Monoclinic Hf4Se7S from first principles

This crystal was modelled from HfS2 (R-3m) by replacing 87.5% of the S by Se in an ordered pattern.

Method
The geometry is from r2SCAN+D3(BJ) (500 eV cutoff) under symmetry constraints. Values from the hybrid HSE06+D3(BJ), rVV10 and the machine-learned potential PET-OMat-S+D3(BJ) follow a separate relaxation.

Computing times, on virtual CPUs of a shared AMD EPYC server
Method | k-points | One run
r2SCAN+D3(BJ) | 6×4×2 | 2.4 min on 1 CPU
rVV10 | 6×4×2 | 85 s on 1 CPU
HSE06+D3(BJ) | 5×3×2 | 3 min on 2 CPUs
PET-OMat-S+D3(BJ) | n/a | under 1 s on 1 CPU
One run is the wall time to compute the 12-atom cell from scratch, at fixed geometry with those k-points, plus any analysis of its bands, orbitals and charges, which differs between methods. Semilocal runs correct the energies, forces and stresses of HSE06+D3(BJ) for a coarse k-mesh, and a single run's time leaves them out.

The formation energy's elemental references include the S8 molecule. HSE06+D3(BJ): In tests on layered crystals, this functional made a layer's own lattice about 1% too small, and put the layers about 3% too close. The HSE06+D3(BJ) k-mesh is coarse, which can put its gap about 0.05 eV off.

Structure
The crystal is monoclinic (Pm). Its primitive cell in extended XYZ format, in Å:
12
Lattice="-1.871 3.2406 0 -5.6009 -3.2337 -0.0023 1.8706 1.08 12.4976" pbc="T T T"
Se 0.004 0.002 7.889
Se -3.741 0.001 7.87
Se -3.733 -2.155 4.643
Se -1.863 1.085 4.64
Se -5.596 -1.07 1.512
Se -1.868 -1.078 1.52
Se -0.002 2.159 11.007
S -1.866 -1.077 10.826
Hf 0.004 0.002 3.074
Hf -3.733 0.005 3.084
Hf -3.719 -2.147 9.447
Hf -1.883 1.073 9.461

Properties
Property | r2SCAN+D3(BJ) | HSE06+D3(BJ) | rVV10 | PET-OMat-S+D3(BJ)
Band gap (eV) | 0.72 | 0.83 | 0.38 | n/a
Formation energy (eV/atom) | −1.589 | −1.567 | −1.322 | −1.380
Volume per atom (Å³) | 25.20 | 23.73 | 25.74 | 24.33
Bulk modulus (GPa) | 34 | 43 | 35 | 32
Harmonic-mean electron mass (m_e) | n/a | 0.389 | n/a | n/a
Harmonic-mean hole mass (m_e) | 0.29 | 0.27 | 0.27 | n/a

In r2SCAN+D3(BJ) the gap is indirect; the valence edge is mainly Se p; the conduction edge is mainly Hf d.

Stability
At 0 K, rVV10 finds no imaginary vibration at the zone centre.